Relaxed structures: La4RuSn

In La4RuSn, one La atom in 16 (next to 8 La, 2 Ru and 2 Sn) was replaced by Ca, Sr or Sm. All runs used one cell of 24 atoms, in which the atoms and the lattice relaxed.

La4RuSn (C2/c), relaxed in r2SCAN (doubtful: the cell's symmetry or starting geometry may have kept it from a lower structure):
{"group": "C2/c", "cell": {"a": 9.104, "b": 14.573, "c": 6.389, "beta": 117.27}, "sites": [["La", "8f", 0.1114, 0.1842, 0.5716], ["La", "8f", 0.231, 0.434, 0.8494], ["Ru", "4e", 0, 0.0085, 0.75], ["Sn", "4e", 0, 0.3779, 0.25]]}

La4RuSn (C2/c), relaxed in PBEsol:
{"group": "C2/c", "cell": {"a": 8.811, "b": 14.129, "c": 6.177, "beta": 114.15}, "sites": [["La", "8f", 0.112, 0.1837, 0.5696], ["La", "8f", 0.2277, 0.4288, 0.854], ["Ru", "4e", 0, 0.0022, 0.75], ["Sn", "4e", 0, 0.3798, 0.25]]}

Ca substituting for La (next to 8 La, 2 Ru and 2 Sn) in La4RuSn (C2/c), 1 in 16, relaxed in r2SCAN (doubtful: the cells may differ in a second way, such as a distortion that only some of them made, so their differences needn't come from the stated change):
24
Lattice="-9.0892 -0.1923 0.0825 1.5971 -7.1817 5.6921 1.9019 7.2938 5.7292" pbc="T T T"
La -6.973 -1.16 0.972
Ru -0.735 0.082 1.5
La -3.387 -0.959 2.053
La -2.328 2.648 2.433
La -0.485 -2.696 3.311
La 0.565 0.961 3.679
Ru -2.103 -0.158 4.301
Sn -6.572 -1.908 4.36
Sn -1.836 5.37 4.353
La -4.861 0.918 4.923
La -3.506 -2.607 5.418
La 1.237 4.757 5.449
La -6.812 -4.808 6.069
Ca -1.97 2.617 6.136
La -0.735 -0.933 6.615
Sn 1.018 1.838 7.096
Sn -3.751 -5.488 7.151
Ru -3.526 -0.014 7.215
La -6.216 -1.062 7.805
La -5.078 2.59 8.177
La -3.274 -2.751 9.05
La -2.242 0.869 9.451
Ru -4.888 -0.132 10.016
La 1.376 1.062 10.511

Ca substituting for La (next to 8 La, 2 Ru and 2 Sn) in La4RuSn (C2/c), 1 in 16, relaxed in PBEsol (doubtful: the cells may differ in a second way, such as a distortion that only some of them made, so their differences needn't come from the stated change):
24
Lattice="-8.8678 -0.1794 -0.0892 1.6713 -6.9813 5.651 1.9575 7.0949 5.7028" pbc="T T T"
La -6.727 -1.179 0.814
Sn -5.194 1.633 1.374
Ru -0.677 0.052 1.451
La -3.308 -0.99 1.984
La -2.222 2.544 2.363
La -0.41 -2.594 3.26
La 0.678 1.007 3.636
Sn -6.327 -1.826 4.159
Ru -1.976 -0.112 4.205
Sn -1.717 5.236 4.255
La -4.687 0.953 4.79
La -3.336 -2.538 5.292
La 1.31 4.654 5.425
La -6.507 -4.658 5.866
Ca -1.805 2.535 6.009
La -0.561 -0.95 6.508
Ru -3.31 -0.037 7.05
Sn 1.113 1.777 7.059
La -5.98 -1.105 7.601
La -4.803 2.493 8.005
La -3.041 -2.633 8.874
La -1.952 0.913 9.296
Ru -4.598 -0.069 9.826
La 1.5 1.085 10.423

Sr substituting for La (next to 8 La, 2 Ru and 2 Sn) in La4RuSn (C2/c), 1 in 16, relaxed in r2SCAN (doubtful: the cells may differ in a second way, such as a distortion that only some of them made, so their differences needn't come from the stated change):
24
Lattice="-9.1522 -0.2111 0.1211 1.5697 -7.25 5.7075 1.9066 7.3301 5.6947" pbc="T T T"
La -7.032 -1.176 1.075
Ru -0.735 0.064 1.52
Sn -5.448 1.723 1.53
La -3.386 -0.915 2.04
La -2.379 2.655 2.422
La -0.522 -2.739 3.318
La 0.552 0.941 3.668
Ru -2.149 -0.208 4.296
Sn -6.674 -1.965 4.424
La -4.909 0.855 4.953
La -3.585 -2.695 5.389
La 1.268 4.818 5.428
La -6.94 -4.896 6.108
Sr -2.011 2.715 6.22
La -0.793 -0.939 6.596
Sn 1.097 1.816 7.016
Ru -3.598 -0.118 7.218
La -6.278 -1.129 7.813
La -5.147 2.546 8.224
La -3.295 -2.771 9.071
La -2.351 0.79 9.525
Sn -0.218 -1.807 9.949
Ru -4.944 -0.197 10.043
La 1.365 1.06 10.435

Sr substituting for La (next to 8 La, 2 Ru and 2 Sn) in La4RuSn (C2/c), 1 in 16, relaxed in PBEsol (doubtful: the cells may differ in a second way, such as a distortion that only some of them made, so their differences needn't come from the stated change):
24
Lattice="-8.9201 -0.2031 -0.0446 1.6347 -7.0637 5.6595 1.9587 7.1414 5.6538" pbc="T T T"
La -6.785 -1.186 0.894
Sn -5.262 1.657 1.414
Ru -0.676 0.041 1.47
La -3.311 -0.955 1.978
La -2.259 2.56 2.355
La -0.435 -2.652 3.262
La 0.655 0.975 3.623
Sn -6.398 -1.896 4.197
Ru -2.021 -0.169 4.198
La -4.737 0.888 4.795
La -3.392 -2.626 5.267
La 1.322 4.697 5.384
La -6.624 -4.741 5.916
Sr -1.867 2.629 6.068
La -0.62 -0.962 6.488
Sn 1.157 1.752 6.989
Ru -3.384 -0.137 7.059
La -6.036 -1.169 7.596
La -4.881 2.442 8.037
La -3.075 -2.674 8.88
La -2.054 0.845 9.334
Sn -0.054 -1.744 9.814
Ru -4.666 -0.149 9.849
La 1.484 1.068 10.357
